Relaxed structures: Sr2Sc2Bi2S

One point defect at a time was put into Sr2Sc2Bi2S: S vacancy; Sc vacancy; Sr-on-Bi antisite. The perfect cell has 35 atoms. Its lattice was held, and the atoms relaxed.

Sr2Sc2Bi2S (I4/mmm), relaxed in PBEsol:
{"group": "I4/mmm", "cell": {"a": 4.862, "c": 16.863}, "sites": [["Bi", "4e", 0, 0, 0.3755], ["S", "2a", 0, 0, 0], ["Sc", "4c", 0, 0.5, 0], ["Sr", "4e", 0, 0, 0.1716]]}

A neutral S vacancy in Sr2Sc2Bi2S (I4/mmm), 35-atom cell, relaxed in r2SCAN:
{"group": "I4/m", "cell": {"a": 10.988, "c": 17.091}, "sites": [["Bi", "4e", 0, 0, 0.3752], ["Bi", "16i", 0.0968, 0.7014, 0.1246], ["S", "8h", 0.107, 0.6994, 0.5], ["Sc", "4c", 0, 0.5, 0], ["Sc", "8h", 0.0956, 0.1872, 0], ["Sc", "8h", 0.1006, 0.2104, 0.5], ["Sr", "4e", 0, 0, 0.1695], ["Sr", "16i", 0.0997, 0.7026, 0.3284]]}

A neutral S vacancy in Sr2Sc2Bi2S (I4/mmm), 35-atom cell, relaxed in PBEsol:
{"group": "I4/m", "cell": {"a": 10.872, "c": 16.863}, "sites": [["Bi", "4e", 0, 0, 0.3764], ["Bi", "16i", 0.0972, 0.7018, 0.1238], ["S", "8h", 0.1074, 0.6991, 0.5], ["Sc", "4c", 0, 0.5, 0], ["Sc", "8h", 0.0948, 0.1888, 0], ["Sc", "8h", 0.0989, 0.2077, 0.5], ["Sr", "4e", 0, 0, 0.1697], ["Sr", "16i", 0.0992, 0.7021, 0.3283]]}

A neutral Sc vacancy in Sr2Sc2Bi2S (I4/mmm), 35-atom cell, relaxed in r2SCAN:
{"group": "C2/m", "cell": {"a": 15.539, "b": 17.091, "c": 10.988, "beta": 135.0}, "sites": [["Bi", "4h", 0, 0.1227, 0.5], ["Bi", "8j", 0.1036, 0.3754, 0.3046], ["Bi", "8j", 0.2102, 0.129, 0.1044], ["S", "2d", 0, 0.5, 0.5], ["S", "4i", 0.0924, 0, 0.2774], ["S", "4i", 0.2013, 0.5, 0.1048], ["Sc", "2b", 0, 0.5, 0], ["Sc", "4i", 0.1007, 0, 0.8028], ["Sc", "4i", 0.1094, 0.5, 0.8061], ["Sc", "4i", 0.1983, 0, 0.5905], ["Sc", "4i", 0.2048, 0.5, 0.6139], ["Sr", "4h", 0, 0.3264, 0.5], ["Sr", "8j", 0.0954, 0.169, 0.2849], ["Sr", "8j", 0.1998, 0.3277, 0.1004]]}

A neutral Sc vacancy in Sr2Sc2Bi2S (I4/mmm), 35-atom cell, relaxed in PBEsol:
{"group": "C2/m", "cell": {"a": 15.376, "b": 16.863, "c": 10.872, "beta": 135.0}, "sites": [["Bi", "4h", 0, 0.1221, 0.5], ["Bi", "8j", 0.1039, 0.3766, 0.3055], ["Bi", "8j", 0.2101, 0.1279, 0.1042], ["S", "2d", 0, 0.5, 0.5], ["S", "4i", 0.0907, 0, 0.2724], ["S", "4i", 0.202, 0.5, 0.1063], ["Sc", "2b", 0, 0.5, 0], ["Sc", "4i", 0.1007, 0, 0.8034], ["Sc", "4i", 0.106, 0.5, 0.8049], ["Sc", "4i", 0.1962, 0, 0.5874], ["Sc", "4i", 0.2043, 0.5, 0.6115], ["Sr", "4h", 0, 0.3266, 0.5], ["Sr", "8j", 0.0951, 0.1692, 0.2851], ["Sr", "8j", 0.1991, 0.3278, 0.1001]]}

A neutral Sr-on-Bi antisite in Sr2Sc2Bi2S (I4/mmm), 35-atom cell, relaxed in r2SCAN:
{"group": "I4", "cell": {"a": 10.988, "c": 17.091}, "sites": [["Bi", "2a", 0, 0, 0.5815], ["Bi", "8c", 0.0915, 0.7006, 0.073], ["Bi", "8c", 0.0986, 0.7031, 0.3293], ["S", "2a", 0, 0, 0.1992], ["S", "8c", 0.0994, 0.7044, 0.7046], ["Sc", "4b", 0, 0.5, 0.1992], ["Sc", "8c", 0.0827, 0.2087, 0.2023], ["Sc", "8c", 0.1183, 0.2374, 0.6944], ["Sr", "2a", 0, 0, 0.0254], ["Sr", "2a", 0, 0, 0.3749], ["Sr", "2a", 0, 0, 0.7875], ["Sr", "8c", 0.1005, 0.6938, 0.8748], ["Sr", "8c", 0.1035, 0.7012, 0.5299]]}

A neutral Sr-on-Bi antisite in Sr2Sc2Bi2S (I4/mmm), 35-atom cell, relaxed in PBEsol:
{"group": "I4", "cell": {"a": 10.872, "c": 16.863}, "sites": [["Bi", "2a", 0, 0, 0.5849], ["Bi", "8c", 0.0929, 0.7025, 0.0745], ["Bi", "8c", 0.1056, 0.7012, 0.3259], ["S", "2a", 0, 0, 0.204], ["S", "8c", 0.0994, 0.7026, 0.7039], ["Sc", "4b", 0, 0.5, 0.1977], ["Sc", "8c", 0.093, 0.2038, 0.2017], ["Sc", "8c", 0.1111, 0.2232, 0.6904], ["Sr", "2a", 0, 0, 0.0324], ["Sr", "2a", 0, 0, 0.3759], ["Sr", "2a", 0, 0, 0.8091], ["Sr", "8c", 0.1032, 0.6831, 0.8743], ["Sr", "8c", 0.1057, 0.6989, 0.5289]]}
